Relaxed structures: WC

Biaxial strain was applied to WC in the (0001) plane. Positive strain is tensile. The atoms and the rest of the lattice relaxed, so that the only stress is the imposed one.

WC (R3m), -1.2% biaxial strain in the (0001) plane, relaxed in rev-vdW-DF2 (VASP):
{"group": "R3m", "cell": {"a": 2.918, "c": 16.773}, "sites": [["C", "3a", 0, 0, 0.1256], ["C", "3a", 0, 0, 0.2905], ["W", "3a", 0, 0, 0.7078], ["W", "3a", 0, 0, 0.8761]]}

WC (R3m), -2.4% biaxial strain in the (0001) plane, relaxed in rev-vdW-DF2 (VASP):
{"group": "R3m", "cell": {"a": 2.882, "c": 16.913}, "sites": [["C", "3a", 0, 0, 0.1258], ["C", "3a", 0, 0, 0.2904], ["W", "3a", 0, 0, 0.7079], ["W", "3a", 0, 0, 0.8758]]}

WC (R3m), -3.6% biaxial strain in the (0001) plane, relaxed in rev-vdW-DF2 (VASP):
{"group": "R3m", "cell": {"a": 2.847, "c": 17.051}, "sites": [["C", "3a", 0, 0, 0.7096], ["C", "3a", 0, 0, 0.874], ["W", "3a", 0, 0, 0.1244], ["W", "3a", 0, 0, 0.292]]}

WC (R3m), -3.6% biaxial strain in the (0001) plane, other dimensions held, relaxed in rev-vdW-DF2 (VASP):
{"group": "R3m", "cell": {"a": 2.847, "c": 16.632}, "sites": [["C", "3a", 0, 0, 0.7095], ["C", "3a", 0, 0, 0.8742], ["W", "3a", 0, 0, 0.124], ["W", "3a", 0, 0, 0.2923]]}
